Relaxed structures: In2GaAl2P5

In In2GaAl2P5, one P atom in 15 (site 3 of 5) was replaced by Si, S or Sb. All runs used one cell of 30 atoms, in which the atoms and the lattice relaxed.

Si substituting for P (site 3 of 5) in In2GaAl2P5 (Cm), 1 in 15, relaxed in r2SCAN (VASP):
30
Lattice="-5.9913 3.4608 0.0002 0.0015 -6.919 0.0002 1.9958 1.1522 16.3258" pbc="T T T"
Al -1.995 -3.458 0.005
Al -3.992 0.001 0.005
P 0.001 -4.615 0.719
P -1.994 -1.151 0.722
P -3.996 2.309 0.719
In -0.001 -4.629 3.281
In -1.986 -1.147 3.283
In -4.009 2.313 3.281
P -3.982 -2.299 4.249
P -0.002 -2.325 4.248
P -2.015 1.161 4.248
Ga -3.989 -2.303 6.624
Ga 0.002 -2.309 6.623
Ga -1.999 1.156 6.623
P -1.996 -3.458 7.331
P -3.993 0.001 7.331
Si 0 0 7.341
Al -1.996 -3.459 9.709
Al -3.994 0.001 9.709
Al 0 0 9.772
P 0 -4.6 10.462
P -2.008 -1.159 10.461
P -3.984 2.3 10.462
In 0 -4.602 13.009
In -2.004 -1.157 13.009
In -3.985 2.301 13.009
P -4.001 -2.31 13.972
P 0 -2.298 13.977
P -1.991 1.149 13.977
Al 1.996 1.152 16.323

Si substituting for P (site 3 of 5) in In2GaAl2P5 (Cm), 1 in 15, relaxed in PBEsol (VASP):
30
Lattice="-5.9805 3.455 0.0003 0.0019 -6.9068 0.0003 1.9916 1.1499 16.2647" pbc="T T T"
Al -1.991 -3.451 0.01
Al -3.985 0.001 0.01
Al 0 0 0.001
P 0.002 -4.607 0.72
P -1.99 -1.149 0.724
P -3.989 2.305 0.72
In 0 -4.62 3.272
In -1.982 -1.144 3.274
In -4.002 2.31 3.272
P -3.975 -2.295 4.236
P -0.002 -2.321 4.234
P -2.011 1.159 4.234
Ga -3.978 -2.297 6.606
Ga 0.002 -2.308 6.605
Ga -1.998 1.156 6.605
P -1.992 -3.452 7.294
P -3.985 0.001 7.294
Si 0.001 0 7.303
Al -1.993 -3.453 9.671
Al -3.987 0.001 9.671
Al 0 0 9.734
P 0 -4.593 10.422
P -2.004 -1.157 10.421
P -3.978 2.296 10.422
In -0.001 -4.593 12.958
In -2.002 -1.156 12.957
In -3.978 2.296 12.958
P -3.995 -2.306 13.914
P -0.001 -2.294 13.92
P -1.987 1.146 13.92

S substituting for P (site 3 of 5) in In2GaAl2P5 (Cm), 1 in 15, relaxed in r2SCAN (VASP):
30
Lattice="-6.002 3.4513 0 -0.0121 -6.9236 0 2.0048 1.1575 16.2263" pbc="T T T"
Al -2.012 -3.469 0.002
Al -4.01 -0.008 0.002
Al 0 0 0.008
P -0.009 -4.614 0.726
P -2.006 -1.158 0.715
P -4 2.3 0.726
In -0.002 -4.608 3.287
In -2.01 -1.16 3.276
In -3.991 2.302 3.287
P -4.007 -2.314 4.249
P 0 -2.294 4.24
P -1.986 1.147 4.24
Ga -0.017 -2.438 6.564
Ga -3.903 -2.253 6.58
Ga -2.12 1.204 6.564
P -1.998 -3.474 7.33
P -4.008 0.006 7.33
S -0.008 -0.005 7.292
Al 0.003 0.002 9.635
Al -2 -3.463 9.683
Al -3.999 -0.001 9.683
P 0.002 -4.625 10.356
P -1.986 -1.147 10.354
P -4.004 2.314 10.356
In -0.015 -4.631 12.922
In -2.005 -1.158 12.923
In -4.018 2.303 12.922
P -4.009 -2.315 13.881
P -0.009 -2.319 13.876
P -2.012 1.152 13.876

S substituting for P (site 3 of 5) in In2GaAl2P5 (Cm), 1 in 15, relaxed in PBEsol (VASP):
30
Lattice="-5.9878 3.4382 -0.0007 -0.0163 -6.9047 -0.0007 2.0043 1.1572 16.1735" pbc="T T T"
Al -6.002 -3.465 0.011
Al -2.01 -3.46 0.004
Al -4.002 -0.01 0.004
P -0.009 -4.599 0.726
P -2 -1.155 0.712
P -3.988 2.292 0.726
In -0.004 -4.592 3.27
In -2.008 -1.16 3.257
In -3.978 2.293 3.27
P -4.001 -2.31 4.228
P 0 -2.282 4.22
P -1.977 1.141 4.22
Ga -0.025 -2.42 6.54
Ga -2.108 1.188 6.54
Ga -3.908 -2.256 6.556
P -2 -3.471 7.307
P -4.006 0.003 7.307
S -0.006 -0.003 7.258
Al 0.004 0.002 9.612
Al -1.999 -3.455 9.665
Al -3.992 -0.004 9.665
P 0.001 -4.612 10.325
P -1.98 -1.143 10.321
P -3.994 2.307 10.325
In -0.013 -4.618 12.879
In -1.995 -1.152 12.878
In -4.006 2.298 12.879
P -3.994 -2.306 13.831
P -0.004 -2.311 13.826
P -2.003 1.152 13.826

Sb substituting for P (site 3 of 5) in In2GaAl2P5 (Cm), 1 in 15, relaxed in r2SCAN (VASP):
30
Lattice="-6.0262 3.4797 0.0001 0.0004 -6.9587 0.0001 2.008 1.1593 16.4167" pbc="T T T"
Al -2.007 -3.475 0.011
Al -4.013 -0.001 0.011
P 0.002 -4.646 0.712
P -2 -1.155 0.722
P -4.023 2.325 0.712
In -0.001 -4.654 3.275
In -1.997 -1.153 3.282
In -4.03 2.326 3.275
P -3.995 -2.307 4.221
P 0 -2.349 4.221
P -2.034 1.174 4.221
Ga -0.002 -2.492 6.571
Ga -3.867 -2.233 6.57
Ga -2.159 1.245 6.571
P -2.009 -3.48 7.391
P -4.018 0 7.391
Sb 0.001 0 7.374
Al -2.009 -3.479 9.79
Al -4.018 0 9.79
Al 0 0 9.971
P -0.001 -4.614 10.56
P -2.031 -1.172 10.56
P -3.997 2.306 10.56
In -0.002 -4.615 13.12
In -2.026 -1.17 13.12
In -3.998 2.305 13.12
P -4.031 -2.327 14.058
P 0 -2.304 14.072
P -1.995 1.152 14.072
Al 2.006 1.158 16.409

Sb substituting for P (site 3 of 5) in In2GaAl2P5 (Cm), 1 in 15, relaxed in PBEsol (VASP):
30
Lattice="-6.004 3.4672 0.0002 0.0006 -6.9332 0.0002 2.0002 1.1548 16.3356" pbc="T T T"
Al -2 -3.462 0.017
Al -3.998 -0.001 0.017
P 0.002 -4.63 0.711
P -1.992 -1.15 0.724
P -4.009 2.316 0.711
In 0 -4.636 3.257
In -1.99 -1.149 3.267
In -4.015 2.318 3.257
P -3.982 -2.299 4.198
P 0 -2.339 4.198
P -2.026 1.17 4.198
Ga 0.001 -2.487 6.538
Ga -3.851 -2.223 6.538
Ga -2.153 1.245 6.538
P -2.001 -3.465 7.35
P -4.001 0 7.35
Sb 0 0 7.333
Al -2.002 -3.467 9.743
Al -4.004 -0.001 9.743
Al -0.001 -0.001 9.928
P -0.002 -4.596 10.51
P -2.025 -1.169 10.51
P -3.982 2.296 10.51
In -0.004 -4.596 13.054
In -2.021 -1.167 13.054
In -3.982 2.295 13.054
P -4.019 -2.32 13.983
P -0.001 -2.293 14
P -1.987 1.146 14
Al 1.998 1.154 16.332
